Relaxed structures: Hf8Al4CN3

Biaxial strain was applied to Hf8Al4CN3 in the (0001) plane. Positive strain is tensile. The atoms and the rest of the lattice relaxed, so that the only stress is the imposed one.

Hf8Al4CN3 (P-3m1), +1.5% biaxial strain in the (0001) plane, relaxed in PBEsol (Quantum ESPRESSO):
{"group": "P-3m1", "cell": {"a": 3.234, "c": 28.086}, "sites": [["Al", "2d", "1/3", "2/3", 0.3732], ["Al", "2d", "1/3", "2/3", 0.8758], ["C", "1b", 0, 0, 0.5], ["Hf", "2d", "1/3", "2/3", 0.0442], ["Hf", "2d", "1/3", "2/3", 0.2044], ["Hf", "2d", "1/3", "2/3", 0.5445], ["Hf", "2d", "1/3", "2/3", 0.7076], ["N", "1a", 0, 0, 0], ["N", "2c", 0, 0, 0.2487]]}

Hf8Al4CN3 (P-3m1), +3% biaxial strain in the (0001) plane, relaxed in PBEsol (Quantum ESPRESSO):
{"group": "P-3m1", "cell": {"a": 3.282, "c": 27.796}, "sites": [["Al", "2d", "1/3", "2/3", 0.3731], ["Al", "2d", "1/3", "2/3", 0.8758], ["C", "1b", 0, 0, 0.5], ["Hf", "2d", "1/3", "2/3", 0.0441], ["Hf", "2d", "1/3", "2/3", 0.2045], ["Hf", "2d", "1/3", "2/3", 0.5444], ["Hf", "2d", "1/3", "2/3", 0.7079], ["N", "1a", 0, 0, 0], ["N", "2c", 0, 0, 0.2486]]}

Hf8Al4CN3 (P-3m1), +4.5% biaxial strain in the (0001) plane, relaxed in PBEsol (Quantum ESPRESSO):
{"group": "P-3m1", "cell": {"a": 3.33, "c": 27.506}, "sites": [["Al", "2d", "1/3", "2/3", 0.3729], ["Al", "2d", "1/3", "2/3", 0.8759], ["C", "1b", 0, 0, 0.5], ["Hf", "2d", "1/3", "2/3", 0.0439], ["Hf", "2d", "1/3", "2/3", 0.2045], ["Hf", "2d", "1/3", "2/3", 0.5444], ["Hf", "2d", "1/3", "2/3", 0.7083], ["N", "1a", 0, 0, 0], ["N", "2c", 0, 0, 0.2484]]}

Hf8Al4CN3 (P-3m1), +4.5% biaxial strain in the (0001) plane, other dimensions held, relaxed in PBEsol (Quantum ESPRESSO):
{"group": "P-3m1", "cell": {"a": 3.33, "c": 28.414}, "sites": [["Al", "2d", "1/3", "2/3", 0.3729], ["Al", "2d", "1/3", "2/3", 0.8758], ["C", "1b", 0, 0, 0.5], ["Hf", "2d", "1/3", "2/3", 0.0433], ["Hf", "2d", "1/3", "2/3", 0.2052], ["Hf", "2d", "1/3", "2/3", 0.5435], ["Hf", "2d", "1/3", "2/3", 0.7089], ["N", "1a", 0, 0, 0], ["N", "2c", 0, 0, 0.2485]]}
